Relaxed structures: W2C

One point defect at a time was put into W2C: W vacancy; O interstitial. The perfect cell has 24 atoms. Its lattice was held, and the atoms relaxed.

W2C (Pbcn), relaxed in PBEsol (Quantum ESPRESSO):
{"group": "Pbcn", "cell": {"a": 4.717, "b": 6.036, "c": 5.185}, "sites": [["C", "4c", 0, 0.3784, 0.75], ["W", "8d", 0.2436, 0.1229, 0.5804]]}

A neutral W vacancy in W2C (Pbcn), 24-atom cell, relaxed in PBEsol (Quantum ESPRESSO):
23
Lattice="-4.7169 0 -5.1853 4.7169 0 -5.1853 4.7169 -6.0359 0" pbc="T T T"
W 3.615 -5.3 -8.218
W 3.51 -2.313 -8.173
W 1.24 -3.748 -7.367
W 1.177 -0.749 -7.366
C 2.323 -5.268 -6.46
C 7.074 -5.271 -6.484
C -0.028 -2.281 -6.479
C 4.747 -2.267 -6.466
W 3.511 -3.777 -5.653
W 3.482 -0.786 -5.634
W -1.199 -0.72 -5.596
W -1.212 -3.747 -5.54
W 5.858 -5.28 -4.768
W 1.188 -2.281 -4.773
W 5.955 -2.269 -4.746
C 0.087 -3.839 -3.926
C 4.691 -3.769 -3.895
C -2.385 -0.692 -3.888
C 2.349 -0.732 -3.874
W 3.606 -5.362 -2.991
W 3.509 -2.283 -3.027
W 1.208 -3.726 -2.198
W 1.147 -0.677 -2.161

A neutral O interstitial in W2C (Pbcn), 24-atom cell, relaxed in PBEsol (Quantum ESPRESSO):
25
Lattice="-4.7169 0 -5.1853 4.7169 0 -5.1853 4.7169 -6.0359 0" pbc="T T T"
W 3.634 -5.31 -8.208
W 3.558 -2.291 -8.221
W 1.296 -3.787 -7.412
W 1.221 -0.769 -7.361
C 7.185 -5.373 -6.545
C 2.436 -5.324 -6.506
C 0.108 -2.292 -6.494
C 4.756 -2.311 -6.517
W -0.941 -3.837 -5.664
W 3.556 -3.767 -5.611
W -1.061 -0.757 -5.61
W 3.586 -0.783 -5.628
O 6.583 -3.541 -5.446
W 1.278 -5.266 -4.758
W 5.909 -5.336 -4.771
W 1.291 -2.29 -4.759
W 5.733 -1.994 -4.612
C 0.08 -3.775 -3.891
C 4.75 -3.752 -3.892
C -2.233 -0.728 -3.88
C 2.402 -0.736 -3.879
W 3.667 -5.314 -3.034
W 3.556 -2.254 -2.993
W 1.273 -3.831 -2.199
W 1.207 -0.775 -2.163
